Relaxed structures: CdHg4S5

Films of CdHg4S5 with (11-20) faces were cut to different thicknesses. Each has the bulk's composition, and bare surfaces. Indices refer to the conventional cell of the ordered crystal (R3m). On the cubic axes of the simpler crystal in which Hg and Cd aren't told apart, (11-20) is of the type {110}. The in-plane lattice was held at the bulk's, and all atoms relaxed.

The (11-20) surface of CdHg4S5 (R3m), 4.1 Å film, relaxed in PBEsol:
20
Lattice="17.0825 0 0 -1.0081 7.1167 0 0 0 15.0749" pbc="T T F"
S 11.206 0.195 6.314
S 4.157 1.636 6.318
S 14.222 3.012 6.305
S 7.179 4.471 6.316
S 0.109 5.947 6.339
Hg 13.443 0.816 7.19
Hg 6.393 2.279 7.183
Cd 16.414 3.766 7.172
Hg 9.416 5.118 7.18
Hg 2.355 6.565 7.195
Cd 16.918 0.207 7.903
Hg 9.92 1.56 7.895
Hg 2.859 3.006 7.88
Hg 12.939 4.374 7.885
Hg 5.889 5.837 7.892
S 0.613 2.389 8.736
S 7.683 0.913 8.759
S 10.702 3.753 8.761
S 3.652 5.194 8.757
S 13.718 6.571 8.77

The (11-20) surface of CdHg4S5 (R3m), 6.2 Å film, relaxed in PBEsol:
30
Lattice="17.0825 0 0 -1.0081 7.1167 0 0 0 17.1499" pbc="T T F"
S 11.061 0.316 6.344
S 4.035 1.746 6.35
S 14.121 3.206 6.341
S 7.073 4.596 6.352
S -0.023 6.01 6.393
Hg 13.366 0.94 6.887
Hg 6.359 2.315 6.91
Cd 16.457 3.696 6.917
Hg 9.405 5.132 6.93
Hg 2.295 6.587 6.924
S 7.654 0.934 8.575
Hg 10.213 1.234 8.575
S 0.631 2.339 8.575
Hg 3.212 2.683 8.575
S 10.719 3.766 8.575
Hg 13.298 4.121 8.575
S 3.638 5.218 8.575
Hg 6.203 5.511 8.575
S 13.646 6.67 8.575
Cd -0.92 6.962 8.575
Hg 6.359 2.315 10.239
Cd 16.457 3.696 10.233
Hg 9.405 5.132 10.22
Hg 2.295 6.587 10.226
Hg 13.366 0.94 10.263
S 11.061 0.316 10.806
S 4.035 1.746 10.8
S 14.121 3.206 10.809
S 7.073 4.596 10.798
S -0.023 6.01 10.756

The (11-20) surface of CdHg4S5 (R3m), 8.3 Å film, relaxed in PBEsol:
40
Lattice="17.0825 0 0 -1.0081 7.1167 0 0 0 19.2248" pbc="T T F"
S 11.162 0.252 6.308
S 4.092 1.699 6.323
S 14.135 3.092 6.283
S 7.116 4.534 6.309
S 0.005 6.009 6.369
Hg 13.431 0.869 7.115
Hg 6.356 2.319 7.118
Cd 16.375 3.761 7.063
Hg 9.379 5.159 7.109
Hg 2.277 6.602 7.101
Hg 10.065 1.421 8.189
Hg 3.049 2.879 8.236
Hg 13.071 4.232 8.209
Hg 6.037 5.72 8.191
Cd -0.958 7.054 8.419
S 0.577 2.407 8.679
S 3.599 5.283 8.734
S 7.634 0.985 8.755
S 10.638 3.813 8.751
S 13.658 6.636 8.763
S 11.142 0.254 10.474
S 4.103 1.724 10.491
S 14.162 3.078 10.462
S 7.13 4.543 10.47
S 0.073 5.965 10.546
Cd -0.454 3.496 10.806
Hg 13.575 0.674 11.016
Hg 6.542 2.162 11.034
Hg 9.561 4.98 11.036
Hg 2.545 6.437 10.989
Hg 9.883 1.601 12.115
Hg 2.781 3.044 12.124
Hg 12.927 4.427 12.11
Hg 5.852 5.877 12.107
Cd 16.879 0.203 12.162
S 7.62 0.975 12.915
S 0.509 2.451 12.856
S 10.658 3.81 12.917
S 3.588 5.258 12.902
S 13.631 6.65 12.942
